Crystal record: Pt2Mg3 (P63/mmc)

This crystal was modelled from Pt2Sn3 (P63/mmc) by replacing Sn by Mg.

PBEsol: plane-wave DFT (VASP), gave the structure
PET-OMAD-S: machine-learned potential, relaxed for itself

Computing times, on virtual CPUs of a shared server
Method | k-points | One run
PBEsol (VASP) | 8×8×2 | 75 s on 1 CPU
r2SCAN (VASP) | 8×8×2 | 4.7 min on 1 CPU
PET-OMAD-S | n/a | under 1 s on 1 CPU
One run is the wall time to compute the 10-atom cell from scratch, at fixed geometry with those k-points, plus any analysis of its bands, orbitals and charges, which differs between methods.

The density of states is a broadened average over interpolated bands, and can be 20% or more from the value at the Fermi level itself.

{"space_group": "P63/mmc (No. 194)", "abc_angstrom": [4.267, 4.267, 12.475], "angles": [90, 90, 120], "sites": [["Mg", "4f", 0.6667, 0.3333, 0.0712], ["Mg", "2b", 0, 0, 0.25], ["Pt", "4f", 0.3333, 0.6667, 0.1468]]}

Formation energy (eV/atom): PBEsol gives −0.527, PET-OMAD-S gives −0.518
Volume per atom (Å³): PBEsol gives 19.67, PET-OMAD-S gives 19.63
Bulk modulus (GPa): PET-OMAD-S gives 77
Density of states at E_F (states/eV per atom): PBEsol gives 0.41

It has no band gap in PBEsol, and the states at the Fermi level are mainly Pt d and Pt p.

At 0 K, PET-OMAD-S finds no imaginary vibration in a supercell of 40 atoms.